Crystal record: Bi2Sb2Se3TeS2 (Pm)

This crystal was built from Bi2Sb2Se3Te3 (R3m) by replacing 66.7% of the Te by S in an ordered pattern.

Method
PBE+D3(BJ): plane-wave DFT (VASP), gave the structure
HSE06@PBE: hybrid DFT (GPAW), at the PBE+D3(BJ) geometry

Computing times, on virtual CPUs of a shared server
Method | k-points | One run
PBE+D3(BJ) (VASP) | 5×3×1 | not given
r2SCAN+D3(BJ) (GPAW) | 5×3×1 | 41 min on 8 CPUs
HSE06@PBE (GPAW) | 3×2×1 | 2.8 min on 6 CPUs
One run is the wall time to compute the 20-atom cell from scratch, at fixed geometry with those k-points, plus any analysis of its bands, orbitals and charges, which differs between methods.

Spin-orbit coupling is left out of the properties listed below, though the crystal holds Bi and Te. The formation energy's elemental references include the S8 molecule.

Properties
Property | Method and value
Band gap (eV) | PBE+D3(BJ) gives 0.21, HSE06@PBE gives 0.43
Formation energy (eV/atom) | PBE+D3(BJ) gives −0.318
Volume per atom (Å³) | PBE+D3(BJ) gives 27.26

The PBE+D3(BJ) gap is so narrow that the bands may be crossed or inverted.

Stability
At 0 K, the machine-learned potential PET-MAD-S 1.6+D3(BJ) finds no imaginary vibration in a supercell of 40 atoms. Its PBE+D3(BJ) energy of mixing from Bi2Sb2Se3Te3 and Bi2Sb2Se3S3 in the R3m structure is +4 meV/atom.

Structure
The crystal is monoclinic (Pm). Its primitive cell in POSCAR format:
Bi2Sb2Se3TeS2
1.0
3.5302 2.0382 0
3.5165 -6.0908 0.0776
-1.2758 2.2098 -19.0436
Se Sb Te S Bi
6 4 2 4 4
Direct
0 0.9912 0.0106
0.5 0.4896 0.012
0.5 0.0133 0.497
0 0.5128 0.499
0 0.107 0.3093
0.5 0.6074 0.3102
0 0.6937 0.1072
0.5 0.1945 0.1092
0 0.2102 0.5977
0.5 0.7218 0.591
0.5 0.0755 0.8077
0.5 0.4224 0.6902
0 0.591 0.833
0.5 0.8896 0.1773
0 0.3872 0.1785
0 0.9096 0.6647
0 0.8069 0.3956
0.5 0.3068 0.3933
0 0.2875 0.9058
0.5 0.7818 0.9107